Relaxed structures: ScTlGeCl6

The outermost plane of Cl on both faces of a (11-20) film of ScTlGeCl6 was replaced by F, Br or I. The film has 27 atoms in its cell. They relaxed, at the in-plane lattice that an earlier step gave it.

A (11-20) film of ScTlGeCl6, about 10 Å thick (on the ordered crystal's own axes), relaxed in PBEsol:
27
Lattice="6.7982 0 0 0 11.5738 0 0 0 22.3291" pbc="T T F"
Cl 2.389 3.333 6.35
Cl 1.795 7.993 6.817
Cl 1.835 0.014 7.204
Tl 0.496 5.417 7.633
Ge 3.24 9.533 7.796
Sc 3.155 1.9 8.062
Cl 4.905 0.351 8.588
Cl 4.657 3.725 8.897
Cl 4.823 7.778 9.197
Cl 1.691 2.31 9.919
Cl 2.071 9.49 9.956
Cl 1.924 5.925 10.29
Tl 0 0.015 11.165
Ge 3.399 4.024 11.165
Sc 3.399 7.736 11.165
Cl 4.874 5.925 12.039
Cl 5.107 2.31 12.41
Cl 4.727 9.49 12.373
Cl 1.975 7.778 13.132
Cl 2.141 3.725 13.432
Cl 1.893 0.351 13.741
Sc 3.643 1.9 14.267
Ge 3.558 9.533 14.534
Tl 6.302 5.417 14.696
Cl 4.963 0.014 15.125
Cl 5.003 7.993 15.512
Cl 4.409 3.333 15.979

A (11-20) film of ScTlGeCl6, about 10 Å thick (on the ordered crystal's own axes), relaxed in r2SCAN:
27
Lattice="6.7982 0 0 0 11.5738 0 0 0 22.3291" pbc="T T F"
Cl 2.39 3.314 6.225
Cl 1.724 8.037 6.718
Cl 1.858 11.537 7.077
Tl 0.359 5.41 7.594
Ge 3.215 9.524 7.644
Sc 3.136 1.924 7.985
Cl 4.917 0.416 8.545
Cl 4.615 3.79 8.84
Cl 4.945 7.758 9.283
Cl 1.594 2.305 9.79
Cl 2.116 9.481 9.853
Cl 1.964 5.875 10.233
Ge 3.399 4.031 11.165
Sc 3.399 7.741 11.165
Tl 0 11.519 11.165
Cl 4.834 5.875 12.096
Cl 5.204 2.305 12.54
Cl 4.682 9.481 12.476
Cl 1.853 7.758 13.046
Cl 2.183 3.79 13.489
Cl 1.881 0.416 13.785
Sc 3.662 1.924 14.344
Tl 6.439 5.41 14.735
Ge 3.583 9.524 14.686
Cl 4.94 11.537 15.252
Cl 5.074 8.037 15.611
Cl 4.408 3.314 16.104

A (11-20) film of ScTlGeCl6, about 10 Å thick (on the ordered crystal's own axes), with F for the outermost Cl, relaxed in PBEsol:
27
Lattice="6.7982 0 0 0 11.5738 0 0 0 22.6329" pbc="T T F"
F 2.715 3.125 6.895
Cl 2.121 7.915 6.926
Cl 2.043 0.043 7.249
Tl 1.124 5.203 7.602
Ge 3.454 9.564 7.949
Sc 3.308 1.921 8.209
Cl 5.122 0.389 8.659
Cl 4.75 3.78 9.101
Cl 4.94 7.896 9.445
Cl 2.145 9.575 10.025
Cl 1.791 2.288 10.054
Cl 1.967 6.001 10.383
Tl 0 0.022 11.316
Ge 3.399 4.065 11.316
Sc 3.399 7.821 11.316
Cl 4.831 6.001 12.25
Cl 5.008 2.288 12.579
Cl 4.653 9.575 12.608
Cl 1.858 7.896 13.187
Cl 2.049 3.78 13.532
Cl 1.676 0.389 13.974
Sc 3.49 1.921 14.424
Ge 3.344 9.564 14.684
Tl 5.674 5.203 15.03
Cl 4.755 0.043 15.384
F 4.083 3.125 15.737
Cl 4.677 7.915 15.706

A (11-20) film of ScTlGeCl6, about 10 Å thick (on the ordered crystal's own axes), with F for the outermost Cl, relaxed in r2SCAN:
27
Lattice="6.7982 0 0 0 11.5738 0 0 0 22.6329" pbc="T T F"
F 2.411 3.087 6.791
Cl 1.782 7.928 6.995
Cl 1.795 11.572 7.243
Tl 0.705 5.034 7.716
Ge 3.221 9.509 7.848
Sc 3.048 1.95 8.146
Cl 4.877 0.489 8.75
Cl 4.5 3.922 8.905
Cl 4.863 7.825 9.371
Cl 1.468 2.447 9.909
Cl 2.086 9.539 10.039
Cl 1.918 5.934 10.479
Tl 0 0.053 11.316
Ge 3.399 4.118 11.316
Sc 3.399 7.817 11.316
Cl 4.881 5.934 12.154
Cl 4.713 9.539 12.594
Cl 5.331 2.447 12.724
Cl 1.935 7.825 13.262
Cl 2.298 3.922 13.727
Cl 1.921 0.489 13.883
Sc 3.75 1.95 14.487
Ge 3.577 9.509 14.785
Tl 6.093 5.034 14.917
Cl 5.003 11.572 15.39
Cl 5.016 7.928 15.638
F 4.388 3.087 15.842

A (11-20) film of ScTlGeCl6, about 10 Å thick (on the ordered crystal's own axes), with Br for the outermost Cl, relaxed in PBEsol:
27
Lattice="6.7982 0 0 0 11.5738 0 0 0 22.6329" pbc="T T F"
Br 2.354 3.415 6.394
Cl 1.824 8.013 6.929
Cl 1.879 0.003 7.334
Tl 0.398 5.525 7.794
Ge 3.267 9.531 7.935
Sc 3.189 1.885 8.22
Cl 4.942 0.339 8.725
Cl 4.68 3.703 9.064
Cl 4.854 7.768 9.37
Cl 1.737 2.248 10.091
Cl 2.086 9.474 10.09
Cl 1.939 5.909 10.413
Ge 3.399 4.003 11.316
Sc 3.399 7.715 11.316
Tl 0 11.543 11.316
Cl 4.859 5.909 12.22
Cl 5.061 2.248 12.542
Cl 4.712 9.474 12.543
Cl 1.944 7.768 13.262
Cl 2.118 3.703 13.569
Cl 1.856 0.339 13.908
Sc 3.609 1.885 14.413
Ge 3.531 9.531 14.698
Tl 6.4 5.525 14.839
Cl 4.919 0.003 15.299
Cl 4.974 8.013 15.704
Br 4.444 3.415 16.239

A (11-20) film of ScTlGeCl6, about 10 Å thick (on the ordered crystal's own axes), with Br for the outermost Cl, relaxed in r2SCAN:
27
Lattice="6.7982 0 0 0 11.5738 0 0 0 22.6329" pbc="T T F"
Br 2.426 3.418 6.284
Cl 1.731 8.07 6.819
Cl 1.925 11.539 7.203
Tl 0.268 5.528 7.739
Ge 3.242 9.523 7.768
Sc 3.214 1.905 8.149
Cl 4.987 0.376 8.654
Cl 4.698 3.732 9.049
Cl 5.005 7.764 9.485
Cl 1.682 2.226 9.972
Cl 2.144 9.473 9.975
Cl 2.002 5.869 10.32
Ge 3.399 4.008 11.316
Sc 3.399 7.724 11.316
Tl 0 11.459 11.316
Cl 4.796 5.869 12.312
Cl 5.116 2.226 12.661
Cl 4.654 9.473 12.657
Cl 1.793 7.764 13.148
Cl 2.1 3.732 13.584
Cl 1.811 0.376 13.979
Sc 3.584 1.905 14.484
Tl 6.531 5.528 14.894
Ge 3.556 9.523 14.865
Cl 4.873 11.539 15.43
Cl 5.067 8.07 15.814
Br 4.373 3.418 16.348

A (11-20) film of ScTlGeCl6, about 10 Å thick (on the ordered crystal's own axes), with I for the outermost Cl, relaxed in PBEsol:
27
Lattice="6.7982 0 0 0 11.5738 0 0 0 22.6329" pbc="T T F"
I 2.403 3.526 6.194
Cl 1.873 8.024 6.885
Cl 1.955 11.571 7.3
Tl 0.322 5.625 7.787
Ge 3.308 9.52 7.92
Sc 3.268 1.859 8.22
Cl 5.017 0.312 8.698
Cl 4.733 3.669 9.097
Cl 4.9 7.773 9.407
Cl 1.796 2.188 10.081
Cl 2.105 9.462 10.064
Cl 1.969 5.894 10.37
Ge 3.399 3.981 11.316
Sc 3.399 7.698 11.316
Tl 0 11.506 11.316
Cl 4.829 5.894 12.263
Cl 5.002 2.188 12.551
Cl 4.693 9.462 12.568
Cl 1.898 7.773 13.226
Cl 2.065 3.669 13.535
Cl 1.781 0.312 13.935
Sc 3.53 1.859 14.413
Ge 3.49 9.52 14.713
Tl 6.477 5.625 14.846
Cl 4.843 11.571 15.333
Cl 4.926 8.024 15.748
I 4.396 3.526 16.438
